Relaxed structures: BeSnAs2

In BeSnAs2, one Sn atom in 8 was replaced by Al, Si or Ge. All runs used one cell of 32 atoms, in which the atoms and the lattice relaxed.

BeSnAs2 (I-42d), relaxed in revPBE (VASP):
{"group": "I-42d", "cell": {"a": 5.7, "c": 11.439}, "sites": [["As", "8d", 0.1952, 0.25, 0.625], ["Be", "4b", 0, 0, 0.5], ["Sn", "4a", 0, 0, 0]]}

Al substituting for Sn in BeSnAs2 (I-42d), 1 in 8, relaxed in r2SCAN (our DFT code):
{"group": "I-4", "cell": {"a": 7.885, "c": 22.541}, "sites": [["Al", "2a", 0, 0, 0], ["As", "8g", 0.0258, 0.7756, 0.3136], ["As", "8g", 0.0266, 0.2779, 0.5625], ["As", "8g", 0.0266, 0.7773, 0.8126], ["As", "8g", 0.0275, 0.2637, 0.0586], ["Be", "4e", 0, 0, 0.2509], ["Be", "4f", 0, 0.5, 0.0018], ["Be", "8g", 0.2456, 0.2501, 0.1238], ["Sn", "2b", 0, 0, 0.5], ["Sn", "2c", 0, 0.5, 0.25], ["Sn", "2d", 0, 0.5, 0.75], ["Sn", "8g", 0.2446, 0.7511, 0.1231]]}

Al substituting for Sn in BeSnAs2 (I-42d), 1 in 8, relaxed in PBEsol (our DFT code):
{"group": "I-4", "cell": {"a": 7.844, "c": 22.433}, "sites": [["Al", "2a", 0, 0, 0], ["As", "8g", 0.0269, 0.7774, 0.3136], ["As", "8g", 0.0281, 0.779, 0.8126], ["As", "8g", 0.0289, 0.2799, 0.5624], ["As", "8g", 0.03, 0.265, 0.0584], ["Be", "4e", 0, 0, 0.2509], ["Be", "4f", 0, 0.5, 0.0019], ["Be", "8g", 0.2457, 0.2503, 0.1241], ["Sn", "2b", 0, 0, 0.5], ["Sn", "2c", 0, 0.5, 0.25], ["Sn", "2d", 0, 0.5, 0.75], ["Sn", "8g", 0.2446, 0.7512, 0.1229]]}

Al substituting for Sn in BeSnAs2 (I-42d), 1 in 8, relaxed in revPBE (VASP):
{"group": "I-4", "cell": {"a": 8.0, "c": 22.864}, "sites": [["Al", "2a", 0, 0, 0], ["As", "8g", 0.0269, 0.7767, 0.3136], ["As", "8g", 0.0278, 0.7786, 0.8126], ["As", "8g", 0.0279, 0.2792, 0.5625], ["As", "8g", 0.0288, 0.2643, 0.0583], ["Be", "4e", 0, 0, 0.251], ["Be", "4f", 0, 0.5, 0.0018], ["Be", "8g", 0.2455, 0.25, 0.1238], ["Sn", "2b", 0, 0, 0.5], ["Sn", "2c", 0, 0.5, 0.25], ["Sn", "2d", 0, 0.5, 0.75], ["Sn", "8g", 0.2446, 0.7511, 0.123]]}

Si substituting for Sn in BeSnAs2 (I-42d), 1 in 8, relaxed in r2SCAN (our DFT code):
{"group": "I-4", "cell": {"a": 7.897, "c": 22.398}, "sites": [["As", "8g", 0.0247, 0.2573, 0.0571], ["As", "8g", 0.0267, 0.2772, 0.5628], ["As", "8g", 0.0268, 0.7718, 0.3152], ["As", "8g", 0.027, 0.7789, 0.8114], ["Be", "4e", 0, 0, 0.2532], ["Be", "4f", 0, 0.5, 0.5007], ["Be", "8g", 0.2453, 0.2454, 0.1233], ["Si", "2a", 0, 0, 0], ["Sn", "2b", 0, 0, 0.5], ["Sn", "2c", 0, 0.5, 0.25], ["Sn", "2d", 0, 0.5, 0.75], ["Sn", "8g", 0.2459, 0.247, 0.8762]]}

Si substituting for Sn in BeSnAs2 (I-42d), 1 in 8, relaxed in PBEsol (our DFT code):
{"group": "I-4", "cell": {"a": 7.855, "c": 22.295}, "sites": [["As", "8g", 0.0262, 0.2587, 0.057], ["As", "8g", 0.0287, 0.2792, 0.5627], ["As", "8g", 0.0288, 0.7736, 0.3153], ["As", "8g", 0.0289, 0.7808, 0.8113], ["Be", "4e", 0, 0, 0.2534], ["Be", "4f", 0, 0.5, 0.5003], ["Be", "8g", 0.2447, 0.2453, 0.1232], ["Si", "2a", 0, 0, 0], ["Sn", "2b", 0, 0, 0.5], ["Sn", "2c", 0, 0.5, 0.25], ["Sn", "2d", 0, 0.5, 0.75], ["Sn", "8g", 0.2458, 0.2473, 0.8761]]}

Si substituting for Sn in BeSnAs2 (I-42d), 1 in 8, relaxed in revPBE (VASP):
{"group": "I-4", "cell": {"a": 8.009, "c": 22.729}, "sites": [["As", "8g", 0.0257, 0.2583, 0.0571], ["As", "8g", 0.0281, 0.2784, 0.5628], ["As", "8g", 0.0283, 0.7798, 0.8114], ["As", "8g", 0.0284, 0.7733, 0.3151], ["Be", "4e", 0, 0, 0.253], ["Be", "4f", 0, 0.5, 0.5007], ["Be", "8g", 0.2452, 0.2453, 0.1232], ["Si", "2a", 0, 0, 0], ["Sn", "2b", 0, 0, 0.5], ["Sn", "2c", 0, 0.5, 0.25], ["Sn", "2d", 0, 0.5, 0.75], ["Sn", "8g", 0.2461, 0.2474, 0.8762]]}

Ge substituting for Sn in BeSnAs2 (I-42d), 1 in 8, relaxed in r2SCAN (our DFT code):
{"group": "I-4", "cell": {"a": 7.909, "c": 22.447}, "sites": [["As", "8g", 0.0253, 0.2636, 0.0588], ["As", "8g", 0.0265, 0.2768, 0.5627], ["As", "8g", 0.0267, 0.7731, 0.3144], ["As", "8g", 0.0267, 0.778, 0.8117], ["Be", "4e", 0, 0, 0.2522], ["Be", "4f", 0, 0.5, 0.5006], ["Be", "8g", 0.2466, 0.7532, 0.8762], ["Ge", "2a", 0, 0, 0], ["Sn", "2b", 0, 0, 0.5], ["Sn", "2c", 0, 0.5, 0.25], ["Sn", "2d", 0, 0.5, 0.75], ["Sn", "8g", 0.2472, 0.2478, 0.8758]]}

Ge substituting for Sn in BeSnAs2 (I-42d), 1 in 8, relaxed in PBEsol (our DFT code):
{"group": "I-4", "cell": {"a": 7.868, "c": 22.346}, "sites": [["As", "8g", 0.0269, 0.2652, 0.0588], ["As", "8g", 0.0283, 0.2787, 0.5627], ["As", "8g", 0.0286, 0.78, 0.8116], ["As", "8g", 0.0287, 0.7748, 0.3145], ["Be", "4e", 0, 0, 0.2523], ["Be", "4f", 0, 0.5, 0.5003], ["Be", "8g", 0.2464, 0.2465, 0.1238], ["Ge", "2a", 0, 0, 0], ["Sn", "2b", 0, 0, 0.5], ["Sn", "2c", 0, 0.5, 0.25], ["Sn", "2d", 0, 0.5, 0.75], ["Sn", "8g", 0.2472, 0.2479, 0.8758]]}

Ge substituting for Sn in BeSnAs2 (I-42d), 1 in 8, relaxed in revPBE (VASP):
{"group": "I-4", "cell": {"a": 8.026, "c": 22.785}, "sites": [["As", "8g", 0.0265, 0.2657, 0.0591], ["As", "8g", 0.0278, 0.2781, 0.5627], ["As", "8g", 0.0279, 0.779, 0.8118], ["As", "8g", 0.0281, 0.7747, 0.3142], ["Be", "4e", 0, 0, 0.2519], ["Be", "4f", 0, 0.5, 0.5005], ["Be", "8g", 0.2468, 0.753, 0.8761], ["Ge", "2a", 0, 0, 0], ["Sn", "2b", 0, 0, 0.5], ["Sn", "2c", 0, 0.5, 0.25], ["Sn", "2d", 0, 0.5, 0.75], ["Sn", "8g", 0.2475, 0.2481, 0.8758]]}
